Relaxed structures: YInGa4Al2N8

A uniaxial stress strained YInGa4Al2N8 along [100]. Positive strain is tensile. Indices refer to the conventional cell of the ordered crystal (Pm). The atoms and the rest of the lattice relaxed, so that the only stress is the imposed one.

YInGa4Al2N8 (Pm), relaxed in PBEsol (VASP):
{"group": "Pm", "cell": {"a": 5.7, "b": 3.267, "c": 10.62, "beta": 90.24}, "sites": [["Al", "1a", 0.6704, 0, 0.5046], ["Al", "1b", 0.8323, 0.5, 0.7427], ["Ga", "1a", 0.3415, 0, 0.7376], ["Ga", "1a", 0.67, 0, 0.002], ["Ga", "1b", 0.1587, 0.5, 0.5079], ["Ga", "1b", 0.8259, 0.5, 0.2592], ["In", "1a", 0.3377, 0, 0.261], ["N", "1a", 0.3434, 0, 0.5537], ["N", "1a", 0.3593, 0, 0.0615], ["N", "1a", 0.6808, 0, 0.808], ["N", "1a", 0.6876, 0, 0.327], ["N", "1b", 0.14, 0.5, 0.3248], ["N", "1b", 0.1632, 0.5, 0.7814], ["N", "1b", 0.8082, 0.5, 0.0735], ["N", "1b", 0.8197, 0.5, 0.564], ["Y", "1b", 0.1612, 0.5, 0.991]]}

YInGa4Al2N8 (Pm), -2.4% uniaxial strain along [100], relaxed in PBEsol (VASP):
{"group": "Pm", "cell": {"a": 5.563, "b": 3.291, "c": 10.694, "beta": 90.31}, "sites": [["Al", "1a", 0.6707, 0, 0.5039], ["Al", "1b", 0.8326, 0.5, 0.7419], ["Ga", "1a", 0.3426, 0, 0.7365], ["Ga", "1a", 0.6707, 0, 0.0025], ["Ga", "1b", 0.1597, 0.5, 0.5078], ["Ga", "1b", 0.8245, 0.5, 0.2596], ["In", "1a", 0.3343, 0, 0.2599], ["N", "1a", 0.341, 0, 0.5543], ["N", "1a", 0.3541, 0, 0.0626], ["N", "1a", 0.6847, 0, 0.8091], ["N", "1a", 0.6901, 0, 0.3276], ["N", "1b", 0.1429, 0.5, 0.3264], ["N", "1b", 0.1676, 0.5, 0.7803], ["N", "1b", 0.8063, 0.5, 0.075], ["N", "1b", 0.8166, 0.5, 0.5644], ["Y", "1b", 0.1616, 0.5, 0.9882]]}

YInGa4Al2N8 (Pm), -1.2% uniaxial strain along [100], relaxed in PBEsol (VASP):
{"group": "Pm", "cell": {"a": 5.632, "b": 3.278, "c": 10.658, "beta": 90.28}, "sites": [["Al", "1a", 0.6705, 0, 0.5042], ["Al", "1b", 0.8325, 0.5, 0.7423], ["Ga", "1a", 0.3421, 0, 0.7371], ["Ga", "1a", 0.6704, 0, 0.0022], ["Ga", "1b", 0.1592, 0.5, 0.5078], ["Ga", "1b", 0.8252, 0.5, 0.2594], ["In", "1a", 0.336, 0, 0.2604], ["N", "1a", 0.3423, 0, 0.554], ["N", "1a", 0.3568, 0, 0.0621], ["N", "1a", 0.6827, 0, 0.8086], ["N", "1a", 0.6888, 0, 0.3273], ["N", "1b", 0.1413, 0.5, 0.3256], ["N", "1b", 0.1653, 0.5, 0.7809], ["N", "1b", 0.8073, 0.5, 0.0743], ["N", "1b", 0.8182, 0.5, 0.5642], ["Y", "1b", 0.1614, 0.5, 0.9896]]}

YInGa4Al2N8 (Pm), +1.2% uniaxial strain along [100], relaxed in PBEsol (VASP):
{"group": "Pm", "cell": {"a": 5.768, "b": 3.256, "c": 10.58, "beta": 90.21}, "sites": [["Al", "1a", 0.6704, 0, 0.505], ["Al", "1b", 0.8321, 0.5, 0.7431], ["Ga", "1a", 0.3409, 0, 0.7381], ["Ga", "1a", 0.6697, 0, 0.0017], ["Ga", "1b", 0.1583, 0.5, 0.508], ["Ga", "1b", 0.8264, 0.5, 0.2591], ["In", "1a", 0.3392, 0, 0.2615], ["N", "1a", 0.3445, 0, 0.5534], ["N", "1a", 0.3616, 0, 0.0609], ["N", "1a", 0.6791, 0, 0.8075], ["N", "1a", 0.6865, 0, 0.3266], ["N", "1b", 0.1386, 0.5, 0.3239], ["N", "1b", 0.1614, 0.5, 0.7819], ["N", "1b", 0.8091, 0.5, 0.0728], ["N", "1b", 0.821, 0.5, 0.5638], ["Y", "1b", 0.1611, 0.5, 0.9925]]}

YInGa4Al2N8 (Pm), +2.4% uniaxial strain along [100], relaxed in PBEsol (VASP):
{"group": "Pm", "cell": {"a": 5.837, "b": 3.247, "c": 10.537, "beta": 90.17}, "sites": [["Al", "1a", 0.6705, 0, 0.5054], ["Al", "1b", 0.8318, 0.5, 0.7436], ["Ga", "1a", 0.3402, 0, 0.7386], ["Ga", "1a", 0.6693, 0, 0.0015], ["Ga", "1b", 0.1579, 0.5, 0.508], ["Ga", "1b", 0.8269, 0.5, 0.2589], ["In", "1a", 0.3408, 0, 0.2622], ["N", "1a", 0.3454, 0, 0.5531], ["N", "1a", 0.3638, 0, 0.0604], ["N", "1a", 0.6775, 0, 0.807], ["N", "1a", 0.6856, 0, 0.3263], ["N", "1b", 0.1375, 0.5, 0.323], ["N", "1b", 0.1596, 0.5, 0.7825], ["N", "1b", 0.8099, 0.5, 0.0719], ["N", "1b", 0.8222, 0.5, 0.5636], ["Y", "1b", 0.1611, 0.5, 0.994]]}

YInGa4Al2N8 (Pm), +2.4% uniaxial strain along [100], other dimensions held, relaxed in PBEsol (VASP):
{"group": "Pm", "cell": {"a": 5.837, "b": 3.267, "c": 10.62, "beta": 90.25}, "sites": [["Al", "1a", 0.6704, 0, 0.5051], ["Al", "1b", 0.8319, 0.5, 0.7433], ["Ga", "1a", 0.3398, 0, 0.7381], ["Ga", "1a", 0.6691, 0, 0.002], ["Ga", "1b", 0.1583, 0.5, 0.5076], ["Ga", "1b", 0.8268, 0.5, 0.259], ["In", "1a", 0.34, 0, 0.2617], ["N", "1a", 0.3449, 0, 0.5534], ["N", "1a", 0.3627, 0, 0.0607], ["N", "1a", 0.6784, 0, 0.8072], ["N", "1a", 0.6857, 0, 0.3265], ["N", "1b", 0.1383, 0.5, 0.3233], ["N", "1b", 0.1603, 0.5, 0.7826], ["N", "1b", 0.8101, 0.5, 0.0724], ["N", "1b", 0.8218, 0.5, 0.5637], ["Y", "1b", 0.1614, 0.5, 0.9933]]}
